SiPCl (P3m1)

SiPCl was built from SnPCl (P3m1; itself made from SnSe2 by substitution) by replacing Sn by Si.

How was it computed?
We optimised the atoms and lattice with plane-wave rev-vdW-DF2 in Quantum ESPRESSO, keeping the symmetry. We then ran the hybrid HSE06 (VASP), rSCAN (VASP) and revPBE (GPAW) on the result.

Computing times, on virtual CPUs of a shared server
Method | k-points | One run
rev-vdW-DF2 (Quantum ESPRESSO) | 10×10×6 | 4.1 min on 2 CPUs
revPBE (GPAW) | 10×10×6 | not given
rSCAN (VASP) | 10×10×6 | not given
HSE06 (VASP) | 6×6×3 | not given
One run is the wall time to compute the 3-atom cell from scratch, at fixed geometry with those k-points, plus any analysis of its bands, orbitals and charges, which differs between methods.

A machine-learned potential finds that this structure, once disturbed, distorts and gains at least 330 meV per atom. The formation energy's elemental references include orthorhombic P.

What does the calculation predict?
Property | Method and value
Band gap (eV) | rev-vdW-DF2 gives 0.73, HSE06 gives 1.48, rSCAN gives 0.99, revPBE gives 0.82
Formation energy (eV/atom) | rev-vdW-DF2 gives −0.334
Volume per atom (Å³) | rev-vdW-DF2 gives 20.36
Harmonic-mean electron mass (m_e) | revPBE gives 0.469

In rev-vdW-DF2 the gap is indirect; the valence edge is mainly P p and Cl p.

What is known of its stability?
At 0 K, local-orbital optB88-vdW in the program CP2K finds it unstable, with imaginary vibration at the zone centre (down to 103i cm⁻¹).

Where are the atoms?
data_SiPCl
_symmetry_space_group_name_H-M 'P3m1'
_symmetry_Int_Tables_number 156
_cell_length_a 3.462
_cell_length_b 3.462
_cell_length_c 5.887
_cell_angle_alpha 90
_cell_angle_beta 90
_cell_angle_gamma 120
loop_
_atom_site_label
_atom_site_fract_x
_atom_site_fract_y
_atom_site_fract_z
P1 0.6667 0.3333 0.2199
Cl1 0 0 0.7397
Si1 0.3333 0.6667 0.0404

Si has 3 Cl at 2.67 and 3 P at 2.26 Å.